Relaxed structures: BaGe2

Films of BaGe2 with (110) faces were cut to different thicknesses. Each has the bulk's composition, and bare surfaces. The in-plane lattice was held at the bulk's, and all atoms relaxed.

The (110) surface of BaGe2 (I41/amd), 8.3 Å film, relaxed in PBEsol (GPAW):
15
Lattice="6.6927 0 0 -3.3463 7.3212 0 0 0 19.6791" pbc="T T F"
Ba 1.673 3.661 6.496
Ge 4.904 2.46 6.674
Ge -1.557 4.861 6.674
Ge -0.017 1.241 8.077
Ge 3.364 6.08 8.077
Ba 3.346 0 8.217
Ge 1.673 2.43 9.84
Ba -1.673 3.661 9.84
Ge 1.673 4.891 9.84
Ba 0 0 11.462
Ge 3.364 1.241 11.602
Ge -0.017 6.08 11.602
Ge 5.135 2.46 13.005
Ge -1.789 4.861 13.005
Ba 1.673 3.661 13.183

The (110) surface of BaGe2 (I41/amd), 10.0 Å film, relaxed in PBEsol (GPAW):
18
Lattice="6.6927 0 0 -3.3463 7.3212 0 0 0 21.3488" pbc="T T F"
Ba 1.673 3.661 6.495
Ge 4.886 2.468 6.686
Ge -1.539 4.854 6.686
Ge -0.092 1.25 8.122
Ge 3.438 6.071 8.122
Ba 3.346 0 8.219
Ge 1.674 2.436 9.742
Ge 1.672 4.885 9.742
Ba -1.673 3.661 9.954
Ba 0 0 11.395
Ge 3.346 1.224 11.607
Ge 0.001 6.097 11.607
Ba 1.673 3.661 13.129
Ge 5.111 2.41 13.227
Ge -1.765 4.911 13.227
Ge 0.134 1.193 14.663
Ge 3.213 6.128 14.663
Ba 3.346 0 14.854
